Relaxed structures: SrCaZr2O6

In SrCaZr2O6, every Zr atom was replaced by Ti or Hf. Each began in the structure of SrCaZr2O6, and the atoms and the lattice relaxed within its symmetry.

SrCaZr2O6 (Cmmm), unstable to distortion according to a learned potential, relaxed in PBE+U (our DFT code):
{"group": "Cmmm", "cell": {"a": 8.105, "b": 8.173, "c": 4.179}, "sites": [["Ca", "2d", 0, 0, 0.5], ["O", "4f", 0.25, 0.25, 0.5], ["O", "4g", 0.1819, 0, 0], ["O", "4i", 0, 0.314, 0], ["Sr", "2c", 0, 0.5, 0.5], ["Zr", "4e", 0.25, 0.25, 0]]}

SrCaZr2O6 (Cmmm), unstable to distortion according to a learned potential, relaxed in r2SCAN+D3(BJ)-ATM (our DFT code):
{"group": "Cmmm", "cell": {"a": 8.028, "b": 8.096, "c": 4.154}, "sites": [["Ca", "2d", 0, 0, 0.5], ["O", "4f", 0.25, 0.25, 0.5], ["O", "4g", 0.1806, 0, 0], ["O", "4i", 0, 0.3153, 0], ["Sr", "2c", 0, 0.5, 0.5], ["Zr", "4e", 0.25, 0.25, 0]]}

SrCaTi2O6 (Cmmm), unstable to distortion according to a learned potential, relaxed in r2SCAN (our DFT code):
{"group": "Cmmm", "cell": {"a": 7.66, "b": 7.747, "c": 3.909}, "sites": [["Ca", "2d", 0, 0, 0.5], ["O", "4f", 0.25, 0.25, 0.5], ["O", "4g", 0.2078, 0, 0], ["O", "4i", 0, 0.2868, 0], ["Sr", "2c", 0, 0.5, 0.5], ["Ti", "4e", 0.25, 0.25, 0]]}

SrCaTi2O6 (Cmmm), unstable to distortion according to a learned potential, relaxed in PBE (VASP):
{"group": "Cmmm", "cell": {"a": 7.727, "b": 7.816, "c": 3.942}, "sites": [["Ca", "2d", 0, 0, 0.5], ["O", "4f", 0.25, 0.25, 0.5], ["O", "4g", 0.2072, 0, 0], ["O", "4i", 0, 0.2874, 0], ["Sr", "2c", 0, 0.5, 0.5], ["Ti", "4e", 0.25, 0.25, 0]]}

SrCaTi2O6 (Cmmm), unstable to distortion according to a learned potential, relaxed in PBE+U (our DFT code):
{"group": "Cmmm", "cell": {"a": 7.728, "b": 7.823, "c": 3.954}, "sites": [["Ca", "2d", 0, 0, 0.5], ["O", "4f", 0.25, 0.25, 0.5], ["O", "4g", 0.2034, 0, 0], ["O", "4i", 0, 0.2913, 0], ["Sr", "2c", 0, 0.5, 0.5], ["Ti", "4e", 0.25, 0.25, 0]]}

SrCaTi2O6 (Cmmm), unstable to distortion according to a learned potential, relaxed in r2SCAN+D3(BJ)-ATM (our DFT code):
{"group": "Cmmm", "cell": {"a": 7.641, "b": 7.727, "c": 3.903}, "sites": [["Ca", "2d", 0, 0, 0.5], ["O", "4f", 0.25, 0.25, 0.5], ["O", "4g", 0.2071, 0, 0], ["O", "4i", 0, 0.2874, 0], ["Sr", "2c", 0, 0.5, 0.5], ["Ti", "4e", 0.25, 0.25, 0]]}

SrCaHf2O6 (Cmmm), unstable to distortion according to a learned potential, relaxed in PBE (VASP):
{"group": "Cmmm", "cell": {"a": 8.061, "b": 8.125, "c": 4.145}, "sites": [["Ca", "2d", 0, 0, 0.5], ["Hf", "4e", 0.25, 0.25, 0], ["O", "4f", 0.25, 0.25, 0.5], ["O", "4g", 0.1864, 0, 0], ["O", "4i", 0, 0.3094, 0], ["Sr", "2c", 0, 0.5, 0.5]]}

SrCaHf2O6 (Cmmm), unstable to distortion according to a learned potential, relaxed in PBE+U (our DFT code):
{"group": "Cmmm", "cell": {"a": 8.076, "b": 8.14, "c": 4.157}, "sites": [["Ca", "2d", 0, 0, 0.5], ["Hf", "4e", 0.25, 0.25, 0], ["O", "4f", 0.25, 0.25, 0.5], ["O", "4g", 0.1843, 0, 0], ["O", "4i", 0, 0.3115, 0], ["Sr", "2c", 0, 0.5, 0.5]]}

SrCaHf2O6 (Cmmm), unstable to distortion according to a learned potential, relaxed in r2SCAN+D3(BJ)-ATM (our DFT code):
{"group": "Cmmm", "cell": {"a": 7.99, "b": 8.054, "c": 4.124}, "sites": [["Ca", "2d", 0, 0, 0.5], ["Hf", "4e", 0.25, 0.25, 0], ["O", "4f", 0.25, 0.25, 0.5], ["O", "4g", 0.1837, 0, 0], ["O", "4i", 0, 0.3121, 0], ["Sr", "2c", 0, 0.5, 0.5]]}

SrCaTi2O6 (Cmmm), held on the lattice of SrCaZr2O6, relaxed in r2SCAN (our DFT code):
{"group": "Cmmm", "cell": {"a": 8.049, "b": 8.118, "c": 4.16}, "sites": [["Ca", "2d", 0, 0, 0.5], ["O", "4f", 0.25, 0.25, 0.5], ["O", "4g", 0.2236, 0, 0], ["O", "4i", 0, 0.2732, 0], ["Sr", "2c", 0, 0.5, 0.5], ["Ti", "4e", 0.25, 0.25, 0]]}

SrCaTi2O6 (Cmmm), held on the lattice of SrCaZr2O6, relaxed in PBE (VASP):
{"group": "Cmmm", "cell": {"a": 8.111, "b": 8.18, "c": 4.182}, "sites": [["Ca", "2d", 0, 0, 0.5], ["O", "4f", 0.25, 0.25, 0.5], ["O", "4g", 0.222, 0, 0], ["O", "4i", 0, 0.2746, 0], ["Sr", "2c", 0, 0.5, 0.5], ["Ti", "4e", 0.25, 0.25, 0]]}

SrCaTi2O6 (Cmmm), held on the lattice of SrCaZr2O6, relaxed in PBE+U (our DFT code):
{"group": "Cmmm", "cell": {"a": 8.105, "b": 8.173, "c": 4.179}, "sites": [["Ca", "2d", 0, 0, 0.5], ["O", "4f", 0.25, 0.25, 0.5], ["O", "4g", 0.2149, 0, 0], ["O", "4i", 0, 0.2815, 0], ["Sr", "2c", 0, 0.5, 0.5], ["Ti", "4e", 0.25, 0.25, 0]]}

SrCaTi2O6 (Cmmm), held on the lattice of SrCaZr2O6, relaxed in r2SCAN+D3(BJ)-ATM (our DFT code):
{"group": "Cmmm", "cell": {"a": 8.028, "b": 8.096, "c": 4.154}, "sites": [["Ca", "2d", 0, 0, 0.5], ["O", "4f", 0.25, 0.25, 0.5], ["O", "4g", 0.2225, 0, 0], ["O", "4i", 0, 0.2742, 0], ["Sr", "2c", 0, 0.5, 0.5], ["Ti", "4e", 0.25, 0.25, 0]]}
